Relaxed structures: CaPd2As2

In CaPd2As2, every Ca atom was replaced by Sr, Ba, La or Nd. Each began in the structure of CaPd2As2, and the atoms and the lattice relaxed within its symmetry.

BaPd2As2 (I4/mmm), relaxed in PBE (VASP):
{"group": "I4/mmm", "cell": {"a": 4.524, "c": 10.712}, "sites": [["As", "4e", 0, 0, 0.3675], ["Ba", "2a", 0, 0, 0], ["Pd", "4d", 0, 0.5, 0.25]]}

LaPd2As2 (I4/mmm), held on the lattice of CaPd2As2, relaxed in PBE (VASP):
{"group": "I4/mmm", "cell": {"a": 4.359, "c": 10.242}, "sites": [["As", "4e", 0, 0, 0.3783], ["La", "2a", 0, 0, 0], ["Pd", "4d", 0, 0.5, 0.25]]}
